Trigonal W2Fe4O9 from first principles

The starting structure is that of Co4Nb2O9 (P-3c1), with Co replaced by Fe, and Nb replaced by W.

VASP relaxed the atoms and the lattice in PBE+U, with PBE PAW potentials (O, Fe_pv, W_sv), a 520 eV cutoff, Gaussian smearing of 0.05 eV, U = 5.3 eV on Fe d, U = 6.2 eV on W d and 5×5×2 k-points along the computed cell's own vectors. r2SCAN was run once at that geometry, with no U, from the same starting spins. The spins are collinear and spin–orbit coupling is left out, so no moment has an orbital part. An atom's moment is the part within a sphere round it, so the atoms' moments needn't add up to the cell's. In a test, such moments on V to Ni lay typically 0.2 to 0.4 μB from measured ordered moments. In a test, a search of spin orders like the one below ended with antiparallel spins for three in four known antiferromagnets, and with parallel ones for seven in eight ferromagnets.

Computing times, on virtual CPUs of a shared server
Method | k-points | Work | Runs | Total CPU time
PBE+U (VASP) | 5×5×2 | 1 cell of 30 atoms, relaxed | 10 | 25 h
r2SCAN (VASP) | 5×5×2 | 1 cell of 30 atoms, fixed geometry | 1 | 91 min
A total includes any relaxation, mostly from another method's geometry, and further runs for band edges, spin states, other properties or references, whose cells and meshes can differ.

A machine-learned potential finds that the relaxed structure, once disturbed, distorts and gains about 6 meV per atom or more. The PBE+U formation energy is against the pure elements, each relaxed by the same method but with no U on Fe or W. It includes the fitted corrections of Wang et al. (2021) that the Materials Project uses: −0.687 eV for each O, −2.256 eV for each Fe and −4.438 eV for each W. In a test on known compounds, such values lay typically 0.05 eV per atom from measured enthalpies, and over 0.18 in one case of ten. It doesn't show whether the crystal is stable against other compounds.

The crystal is trigonal, P-3c1 (No. 165), with a = 5.204 Å, c = 14.406 Å. These and the sites are of the conventional cell, and the computed one has 30 atoms.

Element | Site | Position | Spin moment in PBE+U (μB) | Spin moment in r2SCAN (μB)
O | 6f | 0, 0.3115, 1/4 | 0.16 | 0.12
O | 12g | 0.0265, 0.6548, 0.0814 | 0.21 | 0.18
Fe | 4d | 1/3, 2/3, 0.1829 | 4.23 | 3.88
Fe | 4d | 2/3, 1/3, 0.0174 | 4.22 | 3.94
W | 4c | 0, 0, 0.1466 | −2.20 | −1.50

Property | Method and value
Net spin moment of the 30-atom cell | PBE+U gives 28.00 μB, r2SCAN gives 28.00 μB
Formation energy | PBE+U gives −1.606 eV/atom
Volume | PBE+U gives 11.26 Å³ per atom

In PBE+U the state given has antiparallel spins that don't cancel, and a gap at the computed k-points. Its spins started with sizes of 5 μB on Fe and 0.6 μB on W. The crystal was first relaxed from a start with parallel spins, and two other patterns of signs were then tried at that geometry. The first state is the one given. The nearest other had antiparallel spins that cancel, and lay within 1 meV per atom of Fe or W of it, above or below. So small a difference leaves the true order open. The relaxation kept the symmetry of the atoms and their starting spins. Any distortions of under 0.02 Å were then averaged out. r2SCAN reached another spin state than PBE+U did.